Orthorhombic MgYNO from first principles

MgYNO was built from MgLaNO (Pmc21) by replacing La by Y.

r2SCAN: meta-GGA DFT, gave the structure
HSE06: hybrid DFT, relaxed for itself
PBEsol: plane-wave DFT, relaxed for itself
MACE-MPA-0: machine-learned potential, relaxed for itself

Computing times, on virtual CPUs of a shared AMD EPYC server
Method | k-points | One run
r2SCAN | 6×4×5 | 51 s on 1 CPU
PBEsol | 6×4×5 | 27 s on 1 CPU
r2SCAN+D3(BJ)-ATM | 6×4×5 | 19 s on 1 CPU
DD-r2SCANH | 3×2×3 | 37 s on 1 CPU
HSE06 | 4×3×4 | 62 s on 1 CPU
MACE-MPA-0 | n/a | under 1 s on 1 CPU
One run is the wall time to compute the 8-atom cell from scratch, at fixed geometry with those k-points, plus any analysis of its bands, orbitals and charges, which differs between methods. One run of DD-r2SCANH leaves out the run for its permittivity. Semilocal runs correct the energies, forces and stresses of HSE06 for a coarse k-mesh, and a single run's time leaves them out.

The HSE06 k-mesh is coarse, which can put its gap about 0.05 eV off.

The crystal is orthorhombic (Pmc21). Its primitive cell in fractional coordinates:
a, b, c = 3.894, 6.131, 4.825 Å; α, β, γ = 90°, 90°, 90°
N 0 0.1838 0.4573
N 0 0.8162 0.9573
O 0.5 0.3509 0.9239
O 0.5 0.6491 0.4239
Mg 0.5 0.3281 0.49
Mg 0.5 0.6719 0.99
Y 0 0.1885 0.9687
Y 0 0.8115 0.4687

Y has 3 N at 2.28 to 2.47 and 2 O at 2.20 Å; Mg has 2 N at 2.14 and 2 O at 1.99 to 2.10 Å.

At 0 K, r2SCAN finds no imaginary vibration at the zone centre.

Property | r2SCAN | HSE06 | PBEsol | MACE-MPA-0
Band gap (eV) | 1.96 | 2.61 | 1.37 | n/a
Formation energy (eV/atom) | −2.296 | −2.154 | −2.130 | −2.124
Volume per atom (Å³) | 14.40 | 14.33 | 14.21 | 14.54
Mean static permittivity | 13.3 | n/a | 15.6 | n/a
Bulk modulus (GPa) | n/a | 124 | 117 | 117
Harmonic-mean electron mass (m_e) | 0.324 | 0.322 | 0.297 | n/a
Long-wavelength refractive index | 2.14 | n/a | 2.25 | n/a
Shear modulus (GPa) | n/a | 46 | 42 | 52

In r2SCAN the gap is direct; the valence edge is mainly N p. The hybrid DD-r2SCANH in a DFT program disagrees on the band gap, giving 3.39 eV.